Relaxed structures: SrPt3Si2

In SrPt3Si2, one Pt atom in 18 (7-fold site) was replaced by Co, Ir or Au. All runs used one cell of 36 atoms, in which the atoms and the lattice relaxed.

SrPt3Si2 (P63/mmc), relaxed in r2SCAN:
{"group": "P6_3/mmc", "cell": {"a": 4.197, "c": 14.58}, "sites": [["Pt", "2a", 0, 0, 0], ["Pt", "4f", "1/3", "2/3", 0.0927], ["Si", "4f", "1/3", "2/3", 0.5865], ["Sr", "2b", 0, 0, 0.25]]}

SrPt3Si2 (P63/mmc), relaxed in PBEsol:
{"group": "P6_3/mmc", "cell": {"a": 4.192, "c": 14.328}, "sites": [["Pt", "2a", 0, 0, 0], ["Pt", "4f", "1/3", "2/3", 0.0936], ["Si", "4f", "1/3", "2/3", 0.5868], ["Sr", "2b", 0, 0, 0.25]]}

SrPt3Si2 (P63/mmc), relaxed in HSE06:
{"group": "P6_3/mmc", "cell": {"a": 4.188, "c": 14.591}, "sites": [["Pt", "2a", 0, 0, 0], ["Pt", "4f", "1/3", "2/3", 0.0919], ["Si", "4f", "1/3", "2/3", 0.5861], ["Sr", "2b", 0, 0, 0.25]]}

Co substituting for Pt (7-fold site) in SrPt3Si2 (P63/mmc), 1 in 18, relaxed in r2SCAN:
{"group": "P31m", "cell": {"a": 7.253, "c": 14.52}, "sites": [["Co", "1a", 0, 0, 0.0858], ["Pt", "1a", 0, 0, 0.4042], ["Pt", "2b", "1/3", "2/3", 0.0918], ["Pt", "2b", "1/3", "2/3", 0.4055], ["Pt", "3c", 0, 0.3339, 0.5921], ["Pt", "3c", 0, 0.3383, 0.9089], ["Pt", "3c", 0, 0.6675, 0.4983], ["Pt", "3c", 0, 0.6766, 0.0057], ["Si", "1a", 0, 0, 0.5855], ["Si", "1a", 0, 0, 0.921], ["Si", "2b", "1/3", "2/3", 0.587], ["Si", "2b", "1/3", "2/3", 0.913], ["Si", "3c", 0, 0.318, 0.0869], ["Si", "3c", 0, 0.3332, 0.4122], ["Sr", "3c", 0, 0.6661, 0.2479], ["Sr", "3c", 0, 0.6695, 0.7509]]}

Co substituting for Pt (7-fold site) in SrPt3Si2 (P63/mmc), 1 in 18, relaxed in PBEsol:
{"group": "P31m", "cell": {"a": 7.244, "c": 14.267}, "sites": [["Co", "1a", 0, 0, 0.0861], ["Pt", "1a", 0, 0, 0.4037], ["Pt", "2b", "1/3", "2/3", 0.0934], ["Pt", "2b", "1/3", "2/3", 0.4047], ["Pt", "3c", 0, 0.3256, 0.0049], ["Pt", "3c", 0, 0.3328, 0.4986], ["Pt", "3c", 0, 0.6626, 0.9075], ["Pt", "3c", 0, 0.6662, 0.5932], ["Si", "1a", 0, 0, 0.5859], ["Si", "1a", 0, 0, 0.9201], ["Si", "2b", "1/3", "2/3", 0.5871], ["Si", "2b", "1/3", "2/3", 0.9137], ["Si", "3c", 0, 0.6667, 0.4118], ["Si", "3c", 0, 0.6818, 0.0872], ["Sr", "3c", 0, 0.3308, 0.7512], ["Sr", "3c", 0, 0.3332, 0.2476]]}

Co substituting for Pt (7-fold site) in SrPt3Si2 (P63/mmc), 1 in 18, relaxed in HSE06:
{"group": "P31m", "cell": {"a": 7.239, "c": 14.52}, "sites": [["Co", "1a", 0, 0, 0.9119], ["Pt", "1a", 0, 0, 0.596], ["Pt", "2b", "1/3", "2/3", 0.5948], ["Pt", "2b", "1/3", "2/3", 0.9084], ["Pt", "3c", 0, 0.3339, 0.4094], ["Pt", "3c", 0, 0.3385, 0.0889], ["Pt", "3c", 0, 0.6674, 0.503], ["Pt", "3c", 0, 0.6775, 0.992], ["Si", "1a", 0, 0, 0.0772], ["Si", "1a", 0, 0, 0.415], ["Si", "2b", "1/3", "2/3", 0.0885], ["Si", "2b", "1/3", "2/3", 0.4136], ["Si", "3c", 0, 0.3184, 0.9143], ["Si", "3c", 0, 0.3333, 0.5874], ["Sr", "3c", 0, 0.667, 0.7519], ["Sr", "3c", 0, 0.6698, 0.2496]]}

Ir substituting for Pt (7-fold site) in SrPt3Si2 (P63/mmc), 1 in 18, relaxed in r2SCAN:
{"group": "P31m", "cell": {"a": 7.27, "c": 14.555}, "sites": [["Ir", "1a", 0, 0, 0.9133], ["Pt", "1a", 0, 0, 0.5921], ["Pt", "2b", "1/3", "2/3", 0.5922], ["Pt", "2b", "1/3", "2/3", 0.9076], ["Pt", "3c", 0, 0.3334, 0.4992], ["Pt", "3c", 0, 0.3382, 0.0044], ["Pt", "3c", 0, 0.6667, 0.4065], ["Pt", "3c", 0, 0.6682, 0.095], ["Si", "1a", 0, 0, 0.0828], ["Si", "1a", 0, 0, 0.4132], ["Si", "2b", "1/3", "2/3", 0.0828], ["Si", "2b", "1/3", "2/3", 0.4131], ["Si", "3c", 0, 0.6666, 0.5864], ["Si", "3c", 0, 0.6722, 0.9108], ["Sr", "3c", 0, 0.332, 0.7505], ["Sr", "3c", 0, 0.3329, 0.2496]]}

Ir substituting for Pt (7-fold site) in SrPt3Si2 (P63/mmc), 1 in 18, relaxed in PBEsol:
{"group": "P31m", "cell": {"a": 7.266, "c": 14.276}, "sites": [["Ir", "1a", 0, 0, 0.0892], ["Pt", "1a", 0, 0, 0.4067], ["Pt", "2b", "1/3", "2/3", 0.094], ["Pt", "2b", "1/3", "2/3", 0.4063], ["Pt", "3c", 0, 0.3321, 0.9046], ["Pt", "3c", 0, 0.3332, 0.5942], ["Pt", "3c", 0, 0.6626, 0.9974], ["Pt", "3c", 0, 0.6664, 0.5004], ["Si", "1a", 0, 0, 0.5871], ["Si", "1a", 0, 0, 0.9168], ["Si", "2b", "1/3", "2/3", 0.587], ["Si", "2b", "1/3", "2/3", 0.9161], ["Si", "3c", 0, 0.3283, 0.0884], ["Si", "3c", 0, 0.3335, 0.4133], ["Sr", "3c", 0, 0.6671, 0.7506], ["Sr", "3c", 0, 0.6684, 0.249]]}

Ir substituting for Pt (7-fold site) in SrPt3Si2 (P63/mmc), 1 in 18, relaxed in HSE06:
{"group": "P31m", "cell": {"a": 7.254, "c": 14.571}, "sites": [["Ir", "1a", 0, 0, 0.086], ["Pt", "1a", 0, 0, 0.4094], ["Pt", "2b", "1/3", "2/3", 0.0901], ["Pt", "2b", "1/3", "2/3", 0.4093], ["Pt", "3c", 0, 0.3325, 0.9046], ["Pt", "3c", 0, 0.3333, 0.5936], ["Pt", "3c", 0, 0.6631, 0.9932], ["Pt", "3c", 0, 0.6666, 0.502], ["Si", "1a", 0, 0, 0.5862], ["Si", "1a", 0, 0, 0.9191], ["Si", "2b", "1/3", "2/3", 0.5863], ["Si", "2b", "1/3", "2/3", 0.9182], ["Si", "3c", 0, 0.3274, 0.0901], ["Si", "3c", 0, 0.3334, 0.414], ["Sr", "3c", 0, 0.6674, 0.7499], ["Sr", "3c", 0, 0.668, 0.2498]]}

Au substituting for Pt (7-fold site) in SrPt3Si2 (P63/mmc), 1 in 18, relaxed in r2SCAN:
{"group": "P31m", "cell": {"a": 7.269, "c": 14.646}, "sites": [["Au", "1a", 0, 0, 0.1084], ["Pt", "1a", 0, 0, 0.4064], ["Pt", "2b", "1/3", "2/3", 0.0914], ["Pt", "2b", "1/3", "2/3", 0.4076], ["Pt", "3c", 0, 0.3337, 0.5921], ["Pt", "3c", 0, 0.3352, 0.9082], ["Pt", "3c", 0, 0.6674, 0.4996], ["Pt", "3c", 0, 0.6759, 0.0028], ["Si", "1a", 0, 0, 0.5853], ["Si", "1a", 0, 0, 0.9086], ["Si", "2b", "1/3", "2/3", 0.5865], ["Si", "2b", "1/3", "2/3", 0.9096], ["Si", "3c", 0, 0.3329, 0.414], ["Si", "3c", 0, 0.3417, 0.0829], ["Sr", "3c", 0, 0.6614, 0.2523], ["Sr", "3c", 0, 0.6668, 0.7485]]}

Au substituting for Pt (7-fold site) in SrPt3Si2 (P63/mmc), 1 in 18, relaxed in PBEsol:
{"group": "P31m", "cell": {"a": 7.264, "c": 14.387}, "sites": [["Au", "1a", 0, 0, 0.8923], ["Pt", "1a", 0, 0, 0.5946], ["Pt", "2b", "1/3", "2/3", 0.5931], ["Pt", "2b", "1/3", "2/3", 0.908], ["Pt", "3c", 0, 0.3338, 0.407], ["Pt", "3c", 0, 0.335, 0.093], ["Pt", "3c", 0, 0.6675, 0.5003], ["Pt", "3c", 0, 0.6748, 0.9979], ["Si", "1a", 0, 0, 0.0907], ["Si", "1a", 0, 0, 0.4145], ["Si", "2b", "1/3", "2/3", 0.0902], ["Si", "2b", "1/3", "2/3", 0.4131], ["Si", "3c", 0, 0.3329, 0.5863], ["Si", "3c", 0, 0.3411, 0.9163], ["Sr", "3c", 0, 0.6612, 0.7479], ["Sr", "3c", 0, 0.6668, 0.2511]]}

Au substituting for Pt (7-fold site) in SrPt3Si2 (P63/mmc), 1 in 18, relaxed in HSE06:
{"group": "P31m", "cell": {"a": 7.259, "c": 14.649}, "sites": [["Au", "1a", 0, 0, 0.1056], ["Pt", "1a", 0, 0, 0.4072], ["Pt", "2b", "1/3", "2/3", 0.0909], ["Pt", "2b", "1/3", "2/3", 0.4084], ["Pt", "3c", 0, 0.3337, 0.5912], ["Pt", "3c", 0, 0.3342, 0.909], ["Pt", "3c", 0, 0.6673, 0.4995], ["Pt", "3c", 0, 0.6738, 0.0024], ["Si", "1a", 0, 0, 0.5852], ["Si", "1a", 0, 0, 0.9093], ["Si", "2b", "1/3", "2/3", 0.5862], ["Si", "2b", "1/3", "2/3", 0.9104], ["Si", "3c", 0, 0.333, 0.4145], ["Si", "3c", 0, 0.3428, 0.0826], ["Sr", "3c", 0, 0.6615, 0.2523], ["Sr", "3c", 0, 0.6664, 0.7488]]}
